Crystal record: NbWAl10 (R-3)

NbWAl10 was modelled from NbMoAl10 (R-3; itself made from MoAl5 by substitution) by replacing Mo by W.

r2SCAN: meta-GGA DFT (VASP), gave the structure
PET-OMAD-S: machine-learned potential, relaxed for itself

Computing times, on virtual CPUs of a shared Intel Xeon server
Method | k-points | One run
r2SCAN (VASP) | 7×7×7 | not given
r2SCAN (GPAW) | 7×7×7 | 10 min on 8 CPUs
TPSS (VASP) | 7×7×7 | not given
PET-OMAD-S | n/a | under 1 s on 1 CPU
One run is the wall time to compute the 12-atom cell from scratch, at fixed geometry with those k-points, plus any analysis of its bands, orbitals and charges, which differs between methods.

The density of states is a broadened average over interpolated bands, and can be 20% or more from the value at the Fermi level itself.

Property | r2SCAN | PET-OMAD-S
Formation energy (eV/atom) | −0.230 | −0.195
Volume per atom (Å³) | 15.51 | 15.52
Bulk modulus (GPa) | n/a | 118
Density of states within 0.4 eV of E_F (states/eV per atom) | 0.20 | n/a

It has no band gap in r2SCAN, and the states at the Fermi level are mainly W d, Nb d and Al p.

At 0 K, PET-OMAD-S finds no imaginary vibration in a supercell of 48 atoms.

The crystal is trigonal, R-3 (No. 148, hexagonal axes), with a = 4.946 Å, c = 26.349 Å. Its sites are Al 6c (0, 0, 0.3304), 18f (0.0046, 0.3429, 0.2494), 6c (0, 0, 0.1692); Nb 3a (0, 0, 0); W 3b (0, 0, 1/2).